Computed properties of Li4CuSi (P4/mmm)

This crystal was built from Au4CuSi (P4/mmm) by replacing Au by Li.

How was it computed?
r2SCAN: meta-GGA DFT (our DFT code), gave the structure
PBEsol: plane-wave DFT (our DFT code), relaxed for itself

Computing times, on virtual CPUs of a shared AMD EPYC server
Method | k-points | One run
r2SCAN (our DFT code) | 8×8×6 | 26 s on 1 CPU
PBEsol (our DFT code) | 8×8×6 | 16 s on 1 CPU
r2SCAN+SOC (our DFT code) | 8×8×6 | 52 s on 1 CPU
HSE06 (our DFT code) | 7×7×5 | 31 s on 2 CPUs
HISS (our DFT code) | 7×7×5 | 33 s on 2 CPUs
One run is the wall time to compute the 6-atom cell from scratch, at fixed geometry with those k-points, plus any analysis of its bands, orbitals and charges, which differs between methods.

A machine-learned potential finds that this structure, once disturbed, distorts and gains at least 135 meV per atom. The plasma energy is the unscreened one, from the bands' slopes on the Fermi surface, which was sampled on a fine grid of its own, and not on the k-mesh. It is not the plasmon's energy, which is shifted by transitions between bands. Among metals that have been measured, Drude fits to optical data mostly come within 10% of such values for simple and noble metals. They are up to about 40% lower for transition metals and their compounds, and lower still for strongly correlated ones. The mean over directions is a root mean square, and can be far from the value in any one direction: here the values in the basal plane and along c differ by a factor of up to 2.2. The product ρλ of resistivity and mean free path follows from the Fermi surface alone, which was sampled on a fine grid of its own, and not on the k-mesh. It assumes one mean free path λ for all electrons, and gives neither ρ nor λ by itself. The smaller it is, the less resistivity a thin film's or wire's surfaces add. As a guide to real films it is rough: among metals that have been measured, fits to resistivity against thickness match it for some, and are larger for most, at times tenfold. The mean over directions is a harmonic one, and can be far from the value in any one direction: here the values in the basal plane and along c differ by a factor of up to 4.3.

Where are the atoms?
data_Li4CuSi
_symmetry_space_group_name_H-M 'P4/mmm'
_symmetry_Int_Tables_number 123
_cell_length_a 4.252
_cell_length_b 4.252
_cell_length_c 6.27
_cell_angle_alpha 90
_cell_angle_beta 90
_cell_angle_gamma 90
loop_
_atom_site_label
_atom_site_fract_x
_atom_site_fract_y
_atom_site_fract_z
Si1 0.5 0.5 0.5
Cu1 0 0 0
Li1 0 0.5 0.2587

What does the calculation predict?
Property | r2SCAN | PBEsol
Formation energy (eV/atom) | 0.185 | 0.191
Volume per atom (Å³) | 18.90 | 18.25
Drude plasma energy (mean over directions), in eV | 3.59 | 3.69
Resistivity times mean free path, ρλ (mean over directions), in 10⁻¹⁶ Ω m² | 21.9 | 19.9

It has no band gap in r2SCAN, and the states at the Fermi level are mainly Si p. It has none in HSE06 or HISS either. GAM in the program VASP has no result, as it relaxes the parent to another structure.

What is known of its stability?
At 0 K, PBEsol finds it unstable against strain, though local-orbital PBEsol in the program SIESTA finds no imaginary vibration at the zone centre. In r2SCAN it is unstable against its elements.